Relaxed structures: KLi2F3

Films of KLi2F3 with (100) faces were cut to different thicknesses. Each has the bulk's composition, and bare surfaces. Indices refer to the conventional cell of the ordered crystal (I4/mmm). The in-plane lattice was held at the bulk's, and all atoms relaxed.

KLi2F3 (I4/mmm), relaxed in r2SCAN+D3(BJ):
{"group": "I4/mmm", "cell": {"a": 3.736, "c": 9.543}, "sites": [["F", "2b", 0, 0, 0.5], ["F", "4d", 0, 0.5, 0.25], ["K", "2a", 0, 0, 0], ["Li", "4e", 0, 0, 0.3069]]}

The (100) surface of KLi2F3 (I4/mmm), 3.8 Å film, relaxed in HSE06:
12
Lattice="9.7708 0 0 0 3.7799 0 0 0 14.8808" pbc="T T F"
F 2.643 0 6.434
F 7.128 0 6.434
F 0 1.89 6.601
Li 1.793 1.89 6.61
K 4.885 1.89 6.562
Li 7.978 1.89 6.61
K 0 0 8.319
Li 3.093 0 8.271
F 4.885 0 8.28
Li 6.678 0 8.271
F 2.242 1.89 8.447
F 7.529 1.89 8.447

The (100) surface of KLi2F3 (I4/mmm), 3.8 Å film, relaxed in PBEsol:
12
Lattice="9.724 0 0 0 3.7621 0 0 0 14.8808" pbc="T T F"
F 2.643 0 6.439
F 7.081 0 6.439
F 0 1.881 6.574
Li 1.799 1.881 6.588
K 4.862 1.881 6.62
Li 7.925 1.881 6.588
K 0 0 8.261
Li 3.063 0 8.293
F 4.862 0 8.306
Li 6.661 0 8.293
F 2.219 1.881 8.442
F 7.505 1.881 8.442

The (100) surface of KLi2F3 (I4/mmm), 3.8 Å film, relaxed in r2SCAN:
12
Lattice="9.639 0 0 0 3.7595 0 0 0 14.8808" pbc="T T F"
F 2.62 0 6.446
F 7.019 0 6.446
F 0 1.88 6.554
Li 1.789 1.88 6.581
K 4.82 1.88 6.614
Li 7.85 1.88 6.581
K 0 0 8.267
Li 3.031 0 8.3
F 4.82 0 8.327
Li 6.608 0 8.3
F 2.2 1.88 8.435
F 7.439 1.88 8.435

The (100) surface of KLi2F3 (I4/mmm), 3.8 Å film, relaxed in r2SCAN+D3(BJ):
12
Lattice="9.5459 0 0 0 3.736 0 0 0 14.8808" pbc="T T F"
F 2.608 0 6.445
F 6.938 0 6.445
F 0 1.868 6.528
Li 1.779 1.868 6.57
K 4.773 1.868 6.621
Li 7.767 1.868 6.57
K 0 0 8.259
Li 2.994 0 8.311
Li 6.552 0 8.311
F 4.773 0 8.353
F 2.165 1.868 8.436
F 7.381 1.868 8.436

The (100) surface of KLi2F3 (I4/mmm), 5.6 Å film, relaxed in HSE06:
18
Lattice="9.7708 0 0 0 3.7799 0 0 0 16.7615" pbc="T T F"
F 2.688 0 6.421
F 7.083 0 6.421
K 4.885 1.89 6.51
F 0 1.89 6.607
Li 1.798 1.89 6.575
Li 7.973 1.89 6.575
K 0 0 8.381
Li 3.037 0 8.381
F 4.885 0 8.381
Li 6.734 0 8.381
F 2.423 1.89 8.381
F 7.348 1.89 8.381
F 0 1.89 10.154
Li 1.798 1.89 10.186
Li 7.973 1.89 10.186
F 2.688 0 10.341
F 7.083 0 10.341
K 4.885 1.89 10.251

The (100) surface of KLi2F3 (I4/mmm), 5.6 Å film, relaxed in PBEsol:
18
Lattice="9.724 0 0 0 3.7621 0 0 0 16.7615" pbc="T T F"
F 2.687 0 6.421
F 7.037 0 6.421
K 4.862 1.881 6.546
F 0 1.881 6.626
Li 1.8 1.881 6.567
Li 7.924 1.881 6.567
K 0 0 8.381
Li 3.016 0 8.381
F 4.862 0 8.381
Li 6.708 0 8.381
F 2.426 1.881 8.381
F 7.298 1.881 8.381
F 0 1.881 10.135
Li 1.8 1.881 10.194
K 4.862 1.881 10.216
Li 7.924 1.881 10.194
F 2.687 0 10.341
F 7.037 0 10.341

The (100) surface of KLi2F3 (I4/mmm), 5.6 Å film, relaxed in r2SCAN:
18
Lattice="9.639 0 0 0 3.7595 0 0 0 16.7615" pbc="T T F"
F 2.653 0 6.428
F 6.986 0 6.428
K 4.82 1.88 6.539
F 0 1.88 6.614
Li 1.79 1.88 6.566
Li 7.849 1.88 6.566
K 0 0 8.381
Li 2.984 0 8.381
F 4.82 0 8.381
Li 6.655 0 8.381
F 2.405 1.88 8.381
F 7.234 1.88 8.381
F 0 1.88 10.147
Li 1.79 1.88 10.195
K 4.82 1.88 10.223
Li 7.849 1.88 10.195
F 2.653 0 10.333
F 6.986 0 10.333

The (100) surface of KLi2F3 (I4/mmm), 5.6 Å film, relaxed in r2SCAN+D3(BJ):
18
Lattice="9.5459 0 0 0 3.736 0 0 0 16.7615" pbc="T T F"
F 2.635 0 6.422
F 6.911 0 6.422
K 4.773 1.868 6.534
F 0 1.868 6.602
Li 1.779 1.868 6.558
Li 7.767 1.868 6.558
K 0 0 8.381
Li 2.95 0 8.381
F 4.773 0 8.381
Li 6.596 0 8.381
F 2.371 1.868 8.381
F 7.175 1.868 8.381
F 0 1.868 10.159
Li 1.779 1.868 10.203
K 4.773 1.868 10.228
Li 7.767 1.868 10.203
F 2.635 0 10.339
F 6.911 0 10.339

The (100) surface of KLi2F3 (I4/mmm), 7.5 Å film, relaxed in HSE06:
24
Lattice="9.7708 0 0 0 3.7799 0 0 0 18.6423" pbc="T T F"
F 2.679 0 6.407
F 7.092 0 6.407
K 4.885 1.89 6.533
F 0 1.89 6.614
Li 1.803 1.89 6.569
Li 7.968 1.89 6.569
Li 3.024 0 8.344
Li 6.746 0 8.344
K 0 0 8.36
F 4.885 0 8.388
F 2.431 1.89 8.369
F 7.34 1.89 8.369
F 2.455 0 10.273
F 7.316 0 10.273
F 0 1.89 10.254
Li 1.861 1.89 10.298
K 4.885 1.89 10.283
Li 7.91 1.89 10.298
F 4.885 0 12.028
K 0 0 12.11
Li 3.083 0 12.073
Li 6.688 0 12.073
F 2.206 1.89 12.235
F 7.565 1.89 12.235

The (100) surface of KLi2F3 (I4/mmm), 7.5 Å film, relaxed in PBEsol:
24
Lattice="9.724 0 0 0 3.7621 0 0 0 18.6423" pbc="T T F"
F 2.682 0 6.413
F 7.042 0 6.413
F 0 1.881 6.63
Li 1.807 1.881 6.561
K 4.862 1.881 6.587
Li 7.917 1.881 6.561
K 0 0 8.356
Li 3.005 0 8.353
F 4.862 0 8.412
Li 6.719 0 8.353
F 2.428 1.881 8.371
F 7.296 1.881 8.371
F 0 1.881 10.231
F 2.434 0 10.272
F 7.29 0 10.272
Li 1.857 1.881 10.289
K 4.862 1.881 10.286
Li 7.867 1.881 10.289
F 4.862 0 12.012
K 0 0 12.056
Li 3.055 0 12.081
Li 6.669 0 12.081
F 2.18 1.881 12.23
F 7.544 1.881 12.23

The (100) surface of KLi2F3 (I4/mmm), 7.5 Å film, relaxed in r2SCAN:
24
Lattice="9.639 0 0 0 3.7595 0 0 0 18.6423" pbc="T T F"
F 2.65 0 6.423
F 6.989 0 6.423
F 0 1.88 6.613
Li 1.795 1.88 6.561
K 4.82 1.88 6.579
Li 7.844 1.88 6.561
K 0 0 8.355
Li 2.974 0 8.358
F 4.82 0 8.414
Li 6.665 0 8.358
F 2.406 1.88 8.373
F 7.233 1.88 8.373
F 0 1.88 10.229
F 2.413 0 10.27
F 7.226 0 10.27
Li 1.846 1.88 10.284
K 4.82 1.88 10.287
Li 7.793 1.88 10.284
F 4.82 0 12.029
K 0 0 12.063
Li 3.024 0 12.081
Li 6.615 0 12.081
F 2.169 1.88 12.219
F 7.47 1.88 12.219

The (100) surface of KLi2F3 (I4/mmm), 7.5 Å film, relaxed in r2SCAN+D3(BJ):
24
Lattice="9.5459 0 0 0 3.736 0 0 0 18.6423" pbc="T T F"
F 2.635 0 6.42
F 6.911 0 6.42
F 0 1.868 6.596
Li 1.785 1.868 6.553
K 4.773 1.868 6.581
Li 7.761 1.868 6.553
K 0 0 8.349
Li 2.942 0 8.361
F 4.773 0 8.422
Li 6.604 0 8.361
F 2.372 1.868 8.371
F 7.174 1.868 8.371
F 0 1.868 10.22
F 2.401 0 10.271
F 7.145 0 10.271
Li 1.831 1.868 10.281
K 4.773 1.868 10.294
Li 7.715 1.868 10.281
F 4.773 0 12.046
K 0 0 12.061
Li 2.988 0 12.09
Li 6.558 0 12.09
F 2.138 1.868 12.223
F 7.408 1.868 12.223

The (100) surface of KLi2F3 (I4/mmm), 9.4 Å film, relaxed in HSE06:
30
Lattice="9.7708 0 0 0 3.7799 0 0 0 20.523" pbc="T T F"
F 2.685 0 6.398
F 7.086 0 6.398
K 4.885 1.89 6.523
F 0 1.89 6.623
Li 1.801 1.89 6.563
Li 7.969 1.89 6.563
Li 3.023 0 8.338
Li 6.748 0 8.338
K 0 0 8.381
F 4.885 0 8.393
F 2.442 1.89 8.357
F 7.329 1.89 8.357
F 2.451 0 10.262
F 7.32 0 10.262
F 0 1.89 10.262
Li 1.874 1.89 10.262
K 4.885 1.89 10.262
Li 7.896 1.89 10.262
K 0 0 12.142
F 4.885 0 12.131
Li 3.023 0 12.185
Li 6.748 0 12.185
F 2.442 1.89 12.166
F 7.329 1.89 12.166
F 0 1.89 13.9
Li 1.801 1.89 13.96
K 4.885 1.89 14
Li 7.969 1.89 13.96
F 2.685 0 14.125
F 7.086 0 14.125

The (100) surface of KLi2F3 (I4/mmm), 9.4 Å film, relaxed in PBEsol:
30
Lattice="9.724 0 0 0 3.7621 0 0 0 20.523" pbc="T T F"
F 2.688 0 6.408
F 7.036 0 6.408
Li 1.804 1.881 6.563
K 4.862 1.881 6.579
Li 7.92 1.881 6.563
F 0 1.881 6.657
Li 3.003 0 8.349
Li 6.721 0 8.349
K 0 0 8.398
F 4.862 0 8.419
F 2.442 1.881 8.363
F 7.282 1.881 8.363
F 2.427 0 10.262
F 7.297 0 10.262
F 0 1.881 10.262
Li 1.868 1.881 10.262
K 4.862 1.881 10.262
Li 7.856 1.881 10.262
K 0 0 12.126
F 4.862 0 12.104
Li 3.003 0 12.174
Li 6.721 0 12.174
F 2.442 1.881 12.16
F 7.282 1.881 12.16
F 0 1.881 13.866
K 4.862 1.881 13.944
Li 1.804 1.881 13.96
Li 7.92 1.881 13.96
F 2.688 0 14.116
F 7.036 0 14.116

The (100) surface of KLi2F3 (I4/mmm), 9.4 Å film, relaxed in r2SCAN:
30
Lattice="9.639 0 0 0 3.7595 0 0 0 20.523" pbc="T T F"
F 2.654 0 6.418
F 6.985 0 6.418
F 0 1.88 6.638
Li 1.793 1.88 6.563
K 4.82 1.88 6.569
Li 7.846 1.88 6.563
K 0 0 8.393
Li 2.972 0 8.354
F 4.82 0 8.415
Li 6.667 0 8.354
F 2.417 1.88 8.367
F 7.222 1.88 8.367
F 2.409 0 10.262
F 7.23 0 10.262
F 0 1.88 10.262
Li 1.856 1.88 10.262
K 4.82 1.88 10.262
Li 7.783 1.88 10.262
K 0 0 12.13
F 4.82 0 12.108
Li 2.972 0 12.169
Li 6.667 0 12.169
F 2.417 1.88 12.156
F 7.222 1.88 12.156
F 0 1.88 13.885
Li 1.793 1.88 13.96
K 4.82 1.88 13.954
Li 7.846 1.88 13.96
F 2.654 0 14.105
F 6.985 0 14.105

The (100) surface of KLi2F3 (I4/mmm), 9.4 Å film, relaxed in r2SCAN+D3(BJ):
30
Lattice="9.5459 0 0 0 3.736 0 0 0 20.523" pbc="T T F"
F 2.637 0 6.417
F 6.909 0 6.417
F 0 1.868 6.629
Li 1.782 1.868 6.559
K 4.773 1.868 6.572
Li 7.764 1.868 6.559
K 0 0 8.395
Li 2.939 0 8.359
F 4.773 0 8.421
Li 6.607 0 8.359
F 2.382 1.868 8.368
F 7.164 1.868 8.368
F 2.395 0 10.262
F 7.151 0 10.262
F 0 1.868 10.262
Li 1.841 1.868 10.262
K 4.773 1.868 10.262
Li 7.705 1.868 10.262
K 0 0 12.128
F 4.773 0 12.102
Li 2.939 0 12.164
Li 6.607 0 12.164
F 2.382 1.868 12.155
F 7.164 1.868 12.155
F 0 1.868 13.894
Li 1.782 1.868 13.964
K 4.773 1.868 13.951
Li 7.764 1.868 13.964
F 2.637 0 14.106
F 6.909 0 14.106
